Relaxed structures: LaAs

The crystal structure of LaAs was changed from rocksalt to wurtzite, zinc blende or NiAs type. The composition was held, and the atoms and the lattice relaxed within each structure's symmetry.

LaAs (P63/mmc), started as wurtzite, relaxed in PBE (VASP):
{"group": "P6_3/mmc", "cell": {"a": 5.213, "c": 6.146}, "sites": [["As", "2c", "1/3", "2/3", 0.25], ["La", "2d", "1/3", "2/3", 0.75]]}

LaAs (F-43m), relaxed in PBE (VASP):
{"group": "F-43m", "cell": {"a": 6.808}, "sites": [["As", "4d", 0.25, 0.25, 0.75], ["La", "4a", 0, 0, 0]]}

LaAs (P63/mmc), started as NiAs type, relaxed in PBE (VASP):
{"group": "P6_3/mmc", "cell": {"a": 4.317, "c": 7.597}, "sites": [["As", "2c", "1/3", "2/3", 0.25], ["La", "2a", 0, 0, 0]]}
